Relaxed structures: WSi2

In WSi2, a fraction x of the Si atoms was replaced by Ge. Every composition used one cell of 12 atoms with 8 of these sites, and the atoms and the lattice relaxed.

WSi2 (Fmmm), relaxed in r2SCAN (our DFT code):
{"group": "Fmmm", "cell": {"a": 4.542, "b": 4.543, "c": 7.802}, "sites": [["Si", "8i", 0, 0, 0.335], ["W", "4a", 0, 0, 0]]}

WSi2 (Fmmm), relaxed in vdW-DF3-opt1 (Quantum ESPRESSO):
{"group": "Fmmm", "cell": {"a": 4.56, "b": 4.561, "c": 7.854}, "sites": [["Si", "8i", 0, 0, 0.3351], ["W", "4a", 0, 0, 0]]}

WSi2 (Fmmm), relaxed in r2SCAN+SOC (our DFT code):
{"group": "Fmmm", "cell": {"a": 4.542, "b": 4.543, "c": 7.8}, "sites": [["Si", "8i", 0, 0, 0.3349], ["W", "4a", 0, 0, 0]]}

WSi2 (started in Fmmm), relaxed in HSE06 (our DFT code):
{"group": "I4/mmm", "cell": {"a": 3.206, "c": 7.798}, "sites": [["Si", "4e", 0, 0, 0.3353], ["W", "2a", 0, 0, 0]]}

W4Si7Ge (Imm2), relaxed in vdW-DF3-opt1 (Quantum ESPRESSO):
{"group": "Imm2", "cell": {"a": 4.576, "b": 9.153, "c": 7.892}, "sites": [["Ge", "2b", 0, 0.5, 0.3341], ["Si", "2a", 0, 0, 0.3352], ["Si", "2a", 0, 0, 0.6625], ["Si", "2b", 0, 0.5, 0.667], ["Si", "4d", 0, 0.2476, 0.1638], ["Si", "4d", 0, 0.2501, 0.8356], ["W", "2a", 0, 0, 0.002], ["W", "2b", 0, 0.5, 0.9973], ["W", "4d", 0, 0.2483, 0.5015]]}

W4Si7Ge (Imm2), relaxed in r2SCAN+SOC (our DFT code):
{"group": "Imm2", "cell": {"a": 4.563, "b": 9.127, "c": 7.845}, "sites": [["Ge", "2b", 0, 0.5, 0.3336], ["Si", "2a", 0, 0, 0.3351], ["Si", "2a", 0, 0, 0.6621], ["Si", "2b", 0, 0.5, 0.6675], ["Si", "4d", 0, 0.2471, 0.1638], ["Si", "4d", 0, 0.2502, 0.8356], ["W", "2a", 0, 0, 0.0024], ["W", "2b", 0, 0.5, 0.9971], ["W", "4d", 0, 0.248, 0.5017]]}

W4Si7Ge (Imm2), relaxed in HSE06 (our DFT code):
{"group": "Imm2", "cell": {"a": 4.554, "b": 9.11, "c": 7.843}, "sites": [["Ge", "2b", 0, 0.5, 0.3339], ["Si", "2a", 0, 0, 0.3354], ["Si", "2a", 0, 0, 0.6619], ["Si", "2b", 0, 0.5, 0.667], ["Si", "4d", 0, 0.2473, 0.1635], ["Si", "4d", 0, 0.2502, 0.8359], ["W", "2a", 0, 0, 0.0024], ["W", "2b", 0, 0.5, 0.997], ["W", "4d", 0, 0.248, 0.5017]]}

W4Si3Ge5 (Imm2), relaxed in PBEsol (our DFT code):
{"group": "Imm2", "cell": {"a": 4.622, "b": 9.245, "c": 8.045}, "sites": [["Ge", "2a", 0, 0, 0.6631], ["Ge", "2b", 0, 0.5, 0.3358], ["Ge", "2b", 0, 0.5, 0.6668], ["Ge", "4d", 0, 0.2475, 0.1646], ["Si", "2a", 0, 0, 0.3379], ["Si", "4d", 0, 0.2502, 0.8386], ["W", "2a", 0, 0, 0.999], ["W", "2b", 0, 0.5, 0.9938], ["W", "4d", 0, 0.2477, 0.4986]]}

W4Si3Ge5 (Imm2), relaxed in vdW-DF3-opt1 (Quantum ESPRESSO):
{"group": "Imm2", "cell": {"a": 4.636, "b": 9.273, "c": 8.055}, "sites": [["Ge", "2a", 0, 0, 0.3339], ["Ge", "2a", 0, 0, 0.6639], ["Ge", "2b", 0, 0.5, 0.3372], ["Ge", "4d", 0, 0.2521, 0.8359], ["Si", "2b", 0, 0.5, 0.6622], ["Si", "4d", 0, 0.2498, 0.1615], ["W", "2a", 0, 0, 0.0053], ["W", "2b", 0, 0.5, 0.0007], ["W", "4d", 0, 0.252, 0.501]]}

W4Si3Ge5 (Imm2), relaxed in r2SCAN+SOC (our DFT code):
{"group": "Imm2", "cell": {"a": 4.643, "b": 9.287, "c": 8.035}, "sites": [["Ge", "2a", 0, 0, 0.6626], ["Ge", "2b", 0, 0.5, 0.3361], ["Ge", "2b", 0, 0.5, 0.6666], ["Ge", "4d", 0, 0.2473, 0.1641], ["Si", "2a", 0, 0, 0.3384], ["Si", "4d", 0, 0.2503, 0.8392], ["W", "2a", 0, 0, 0.9991], ["W", "2b", 0, 0.5, 0.9939], ["W", "4d", 0, 0.2476, 0.4984]]}

W4Si3Ge5 (Imm2), relaxed in HSE06 (our DFT code):
{"group": "Imm2", "cell": {"a": 4.63, "b": 9.264, "c": 8.025}, "sites": [["Ge", "2a", 0, 0, 0.3374], ["Ge", "2b", 0, 0.5, 0.3338], ["Ge", "2b", 0, 0.5, 0.6638], ["Ge", "4d", 0, 0.2475, 0.836], ["Si", "2a", 0, 0, 0.6613], ["Si", "4d", 0, 0.2503, 0.1607], ["W", "2a", 0, 0, 0.001], ["W", "2b", 0, 0.5, 0.006], ["W", "4d", 0, 0.2477, 0.5017]]}

W4SiGe7 (Imm2), relaxed in PBEsol (our DFT code):
{"group": "Imm2", "cell": {"a": 4.657, "b": 9.316, "c": 8.142}, "sites": [["Ge", "2a", 0, 0, 0.8392], ["Ge", "2b", 0, 0.5, 0.1627], ["Ge", "2b", 0, 0.5, 0.8346], ["Ge", "4d", 0, 0.2477, 0.3361], ["Ge", "4d", 0, 0.2498, 0.6634], ["Si", "2a", 0, 0, 0.1609], ["W", "2a", 0, 0, 0.4965], ["W", "2b", 0, 0.5, 0.5026], ["W", "4d", 0, 0.2477, 0.0023]]}

W4SiGe7 (Imm2), relaxed in vdW-DF3-opt1 (Quantum ESPRESSO):
{"group": "Imm2", "cell": {"a": 4.664, "b": 9.329, "c": 8.141}, "sites": [["Ge", "2a", 0, 0, 0.8393], ["Ge", "2b", 0, 0.5, 0.1624], ["Ge", "2b", 0, 0.5, 0.8351], ["Ge", "4d", 0, 0.2481, 0.3364], ["Ge", "4d", 0, 0.2498, 0.6632], ["Si", "2a", 0, 0, 0.1611], ["W", "2a", 0, 0, 0.4967], ["W", "2b", 0, 0.5, 0.5021], ["W", "4d", 0, 0.248, 0.002]]}

W4SiGe7 (Imm2), relaxed in r2SCAN+SOC (our DFT code):
{"group": "Imm2", "cell": {"a": 4.682, "b": 9.367, "c": 8.131}, "sites": [["Ge", "2a", 0, 0, 0.84], ["Ge", "2b", 0, 0.5, 0.1622], ["Ge", "2b", 0, 0.5, 0.8351], ["Ge", "4d", 0, 0.2475, 0.3365], ["Ge", "4d", 0, 0.2499, 0.6629], ["Si", "2a", 0, 0, 0.1602], ["W", "2a", 0, 0, 0.4966], ["W", "2b", 0, 0.5, 0.5027], ["W", "4d", 0, 0.2476, 0.0022]]}

W4SiGe7 (Imm2), relaxed in HSE06 (our DFT code):
{"group": "Imm2", "cell": {"a": 4.669, "b": 9.342, "c": 8.111}, "sites": [["Ge", "2a", 0, 0, 0.8397], ["Ge", "2b", 0, 0.5, 0.1622], ["Ge", "2b", 0, 0.5, 0.8354], ["Ge", "4d", 0, 0.2476, 0.3367], ["Ge", "4d", 0, 0.25, 0.6628], ["Si", "2a", 0, 0, 0.16], ["W", "2a", 0, 0, 0.4969], ["W", "2b", 0, 0.5, 0.5027], ["W", "4d", 0, 0.2477, 0.0021]]}

WGe2 (started in I4/mmm), relaxed in vdW-DF3-opt1 (Quantum ESPRESSO):
{"group": "Fmmm", "cell": {"a": 4.677, "b": 4.678, "c": 8.185}, "sites": [["Ge", "8i", 0, 0, 0.3374], ["W", "4a", 0, 0, 0]]}
